Relaxed structures: RbAlS2

Films of RbAlS2 with (110) faces were cut to different thicknesses. Each has the bulk's composition, and bare surfaces. Indices refer to the conventional cell of the ordered crystal (Ama2). The in-plane lattice was held at the bulk's, and all atoms relaxed.

RbAlS2 (Ama2), relaxed in r2SCAN:
{"group": "Ama2", "cell": {"a": 5.803, "b": 12.394, "c": 7.065}, "sites": [["Al", "4a", 0, 0, 0.6069], ["Rb", "4b", 0.25, 0.3142, 0.4919], ["S", "4b", 0.25, 0.0944, 0.7873], ["S", "4b", 0.25, 0.3951, 0.9477]]}

RbAlS2 (Ama2), relaxed in PBEsol:
{"group": "Ama2", "cell": {"a": 5.786, "b": 12.192, "c": 7.029}, "sites": [["Al", "4a", 0, 0, 0.6061], ["Rb", "4b", 0.25, 0.3167, 0.4928], ["S", "4b", 0.25, 0.0965, 0.7884], ["S", "4b", 0.25, 0.3924, 0.9466]]}

The (110) surface of RbAlS2 (Ama2), 5.2 Å film, relaxed in r2SCAN:
16
Lattice="13.6847 0 0 0 7.0661 0 0 0 17.2191" pbc="T T F"
S 12.259 0.713 6.459
Al 0.242 1.949 6.528
S 0.425 4.162 6.567
S 2.299 1.366 7.218
Rb 6.343 4.439 7.47
Al 2.234 3.538 7.65
Rb 10.507 2.82 8.137
S 7.129 1.027 8.214
S 3.486 4.56 9.005
Rb 0.109 6.353 9.082
Al 8.382 0.005 9.569
Rb 4.273 0.906 9.749
S 8.317 4.899 10.001
S 10.19 0.629 10.652
Al 10.374 5.482 10.691
S 12.041 4.246 10.76

The (110) surface of RbAlS2 (Ama2), 5.2 Å film, relaxed in PBEsol:
16
Lattice="13.495 0 0 0 7.0293 0 0 0 17.2191" pbc="T T F"
S 12.041 0.691 6.494
Al 0.217 1.935 6.516
S 0.409 4.153 6.507
S 2.286 1.348 7.184
Rb 6.275 4.445 7.513
Al 2.217 3.529 7.603
S 7.02 1.041 8.234
Rb 10.349 2.768 8.204
S 3.448 4.555 8.985
Rb 0.119 6.283 9.016
Al 8.252 0.014 9.617
Rb 4.194 0.93 9.706
S 8.182 4.863 10.035
S 10.06 0.638 10.712
S 11.923 4.205 10.725
Al 10.252 5.45 10.703

The (110) surface of RbAlS2 (Ama2), 5.2 Å film, relaxed in HSE06:
16
Lattice="13.7329 0 0 0 7.1853 0 0 0 17.2191" pbc="T T F"
S 12.296 0.832 6.46
Al 0.252 2.038 6.496
S 0.505 4.239 6.454
S 2.293 1.429 7.204
Rb 6.402 4.324 7.528
Al 2.281 3.609 7.582
S 7.132 1.052 8.289
Rb 10.554 2.828 8.273
S 3.521 4.645 8.93
Rb 0.099 6.421 8.946
Al 8.372 0.017 9.637
Rb 4.252 0.731 9.691
S 8.36 5.022 10.016
Al 10.401 5.63 10.723
S 10.148 0.646 10.765
S 12.09 4.425 10.759

The (110) surface of RbAlS2 (Ama2), 7.8 Å film, relaxed in r2SCAN:
24
Lattice="13.6847 0 0 0 7.0661 0 0 0 19.8329" pbc="T T F"
S 13.138 1.683 6.39
S 6.196 0.233 6.589
Rb 5.408 3.547 6.895
Al 0.949 2.522 7.55
Rb 10.904 3.582 7.61
Al 7.887 6.627 7.595
S 9.905 0.281 8.099
S 2.909 1.66 8.084
S 7.735 4.869 8.986
S 0.668 3.994 9.208
Rb 13.53 0.033 9.704
Al 2.516 2.927 9.916
Al 9.358 6.122 9.916
Rb 5.186 0.033 10.129
S 4.363 3.994 10.625
S 10.981 4.869 10.847
S 8.811 0.281 11.734
S 2.122 1.66 11.749
Rb 7.812 3.582 12.223
Al 10.829 6.627 12.238
Al 4.082 2.522 12.283
Rb 13.308 3.547 12.938
S 12.52 0.233 13.243
S 5.578 1.683 13.443

The (110) surface of RbAlS2 (Ama2), 7.8 Å film, relaxed in PBEsol:
24
Lattice="13.495 0 0 0 7.0293 0 0 0 19.8329" pbc="T T F"
S 12.858 1.653 6.437
S 5.997 0.238 6.649
Rb 5.312 3.517 6.98
Al 0.882 2.499 7.574
Al 7.728 6.615 7.614
Rb 10.708 3.575 7.663
S 9.756 0.315 8.085
S 2.851 1.624 8.079
S 7.602 4.851 9.009
S 0.616 3.964 9.248
Rb 13.379 0.018 9.706
Al 2.481 2.895 9.916
Al 9.228 6.126 9.916
Rb 5.078 0.018 10.127
S 4.345 3.964 10.585
S 10.855 4.851 10.824
S 8.7 0.315 11.748
S 2.11 1.624 11.754
Rb 7.748 3.575 12.169
Al 10.728 6.615 12.219
Al 4.079 2.499 12.259
Rb 13.145 3.517 12.853
S 12.459 0.238 13.184
S 5.599 1.653 13.396

The (110) surface of RbAlS2 (Ama2), 7.8 Å film, relaxed in HSE06:
24
Lattice="13.7329 0 0 0 7.1853 0 0 0 19.8329" pbc="T T F"
S 13.165 1.731 6.443
S 6.181 0.203 6.594
Rb 5.472 3.514 6.886
Al 0.938 2.596 7.57
Rb 10.894 3.579 7.629
Al 7.873 6.736 7.609
S 9.885 0.288 8.087
S 2.909 1.752 8.086
S 7.75 4.993 9.014
S 0.686 4.092 9.202
Rb 13.654 0.003 9.694
Al 2.524 3.023 9.916
Al 9.391 6.247 9.916
Rb 5.128 0.003 10.139
S 4.363 4.092 10.631
S 11.032 4.993 10.819
S 8.897 0.288 11.746
S 2.14 1.752 11.747
Rb 7.888 3.579 12.204
Al 10.909 6.736 12.224
Al 4.111 2.596 12.263
Rb 13.31 3.514 12.947
S 12.601 0.203 13.239
S 5.617 1.731 13.39

The (110) surface of RbAlS2 (Ama2), 10.5 Å film, relaxed in r2SCAN:
32
Lattice="13.6847 0 0 0 7.0661 0 0 0 22.4467" pbc="T T F"
S 12.721 1.794 6.141
S 6.314 0.019 6.884
Rb 5.643 3.34 6.975
Al 0.724 2.563 7.071
S 2.622 1.53 7.545
Rb 10.91 3.735 7.933
Al 7.937 6.646 8.118
S 9.787 0.616 8.73
S 0.698 4.135 8.657
Rb 13.226 0.085 9.189
Al 2.372 2.819 9.378
S 7.946 4.9 9.488
Rb 4.591 6.898 9.83
S 4.332 3.655 10.062
Al 9.476 6.26 10.464
S 11.303 5.167 11.187
S 1.829 1.634 11.26
Al 3.655 2.726 11.982
S 8.799 0.122 12.385
Rb 8.541 3.364 12.617
S 5.186 1.367 12.959
Al 10.76 6.352 13.069
Rb 13.59 3.618 13.258
S 3.344 4.149 13.717
S 12.433 0.602 13.79
Al 5.194 3.113 14.329
Rb 2.222 0.202 14.513
S 10.509 5.063 14.902
Al 12.407 6.096 15.376
Rb 7.489 6.873 15.471
S 6.817 3.552 15.563
S 0.41 5.327 16.305

The (110) surface of RbAlS2 (Ama2), 10.5 Å film, relaxed in PBEsol:
32
Lattice="13.495 0 0 0 7.0293 0 0 0 22.4467" pbc="T T F"
S 12.459 1.761 6.179
S 6.157 7.025 6.903
Rb 5.545 3.292 7.01
Al 0.675 2.549 7.069
S 2.581 1.514 7.544
Rb 10.739 3.706 7.989
Al 7.799 6.608 8.134
S 0.657 4.147 8.635
S 9.651 0.626 8.737
Rb 13.037 0.092 9.175
Al 2.322 2.822 9.37
S 7.817 4.857 9.511
Rb 4.495 6.866 9.83
S 4.293 3.651 10.048
Al 9.343 6.237 10.477
S 11.183 5.156 11.195
S 1.767 1.641 11.252
Al 3.607 2.722 11.969
S 8.657 0.136 12.399
Rb 8.455 3.351 12.617
S 5.133 1.342 12.936
Al 10.627 6.337 13.077
Rb 13.407 3.607 13.272
S 3.299 4.14 13.71
S 12.293 0.632 13.811
Al 5.15 3.093 14.312
Rb 2.211 0.191 14.458
S 10.368 5.029 14.902
Al 12.274 6.063 15.378
Rb 7.404 6.807 15.437
S 6.793 3.51 15.543
S 0.491 5.276 16.267

The (110) surface of RbAlS2 (Ama2), 10.5 Å film, relaxed in HSE06:
32
Lattice="13.7329 0 0 0 7.1853 0 0 0 22.4467" pbc="T T F"
S 12.712 1.883 6.089
S 6.359 7.144 6.945
Al 0.686 2.643 6.992
Rb 5.679 3.26 6.96
S 2.563 1.58 7.487
Rb 10.923 3.722 7.989
Al 7.976 6.74 8.202
S 0.715 4.256 8.525
S 9.794 0.64 8.812
Rb 13.266 0.059 9.033
Al 2.335 2.905 9.302
S 8.049 4.994 9.567
Rb 4.477 6.974 9.755
S 4.306 3.717 9.981
Al 9.55 6.388 10.542
S 1.764 1.761 11.194
S 11.414 5.354 11.253
Al 3.627 2.795 11.905
S 8.872 0.125 12.466
Rb 8.7 3.382 12.691
S 5.129 1.402 12.88
Al 10.842 6.498 13.144
Rb 13.645 3.652 13.413
S 3.384 4.233 13.634
S 12.463 0.664 13.921
Al 5.202 3.147 14.245
Rb 2.255 0.13 14.458
S 10.615 5.172 14.96
S 6.819 3.552 15.502
Al 12.492 6.235 15.455
Rb 7.499 6.852 15.486
S 0.466 5.476 16.358

The (110) surface of RbAlS2 (Ama2), 13.1 Å film, relaxed in r2SCAN:
40
Lattice="13.6847 0 0 0 7.0661 0 0 0 25.0605" pbc="T T F"
S 6.13 0.245 6.533
S 13.029 2.008 6.496
Rb 5.43 3.542 6.846
Rb 10.578 3.685 7.514
Al 0.917 2.739 7.635
Al 7.773 6.731 7.669
S 2.862 1.73 7.937
S 9.743 0.472 8.223
S 7.64 4.972 9.035
S 0.875 4.122 9.38
Rb 13.236 0.077 9.495
Al 2.629 2.805 9.901
Al 9.297 6.195 9.993
Rb 4.86 6.936 10.039
S 4.505 3.713 10.725
S 10.963 4.861 10.679
S 2.137 1.36 11.581
S 8.765 0.157 11.909
Rb 7.803 3.474 12.243
Al 3.773 2.576 12.53
Al 10.616 6.109 12.53
Rb 13.429 3.474 12.817
S 12.466 0.157 13.152
S 5.41 1.36 13.479
S 3.042 3.713 14.335
S 10.268 4.861 14.382
Rb 2.687 6.936 15.021
Al 11.934 6.195 15.067
Al 4.918 2.805 15.16
Rb 7.996 0.077 15.566
S 6.672 4.122 15.681
S 13.591 4.972 16.025
S 11.488 0.472 16.837
S 4.685 1.73 17.124
Al 6.629 2.739 17.426
Al 13.459 6.731 17.391
Rb 10.653 3.685 17.546
Rb 2.117 3.542 18.215
S 1.417 0.245 18.528
S 8.203 2.008 18.565

The (110) surface of RbAlS2 (Ama2), 13.1 Å film, relaxed in PBEsol:
40
Lattice="13.495 0 0 0 7.0293 0 0 0 25.0605" pbc="T T F"
S 12.769 1.948 6.542
S 5.93 0.218 6.588
Rb 5.352 3.496 6.898
Al 0.861 2.72 7.65
Rb 10.415 3.661 7.608
Al 7.615 6.681 7.683
S 2.818 1.718 7.937
S 9.6 0.465 8.199
S 7.5 4.925 9.064
S 0.823 4.12 9.389
Rb 13.053 0.079 9.496
Al 2.583 2.803 9.903
Al 9.154 6.181 9.996
Rb 4.737 6.889 10.019
S 4.466 3.706 10.725
S 10.832 4.856 10.687
S 2.079 1.353 11.581
S 8.615 0.198 11.903
Rb 7.693 3.473 12.248
Al 3.721 2.569 12.53
Al 10.469 6.119 12.53
Rb 13.244 3.473 12.812
S 12.323 0.198 13.157
S 5.363 1.353 13.48
S 2.976 3.706 14.335
S 10.105 4.856 14.374
Rb 2.705 6.889 15.042
Al 11.783 6.181 15.065
Al 4.859 2.803 15.157
Rb 7.884 0.079 15.564
S 6.619 4.12 15.672
S 13.437 4.925 15.997
S 11.338 0.465 16.862
S 4.624 1.718 17.123
Al 6.581 2.72 17.411
Al 13.322 6.681 17.377
Rb 10.522 3.661 17.453
Rb 2.09 3.496 18.163
S 1.512 0.218 18.473
S 8.168 1.948 18.518
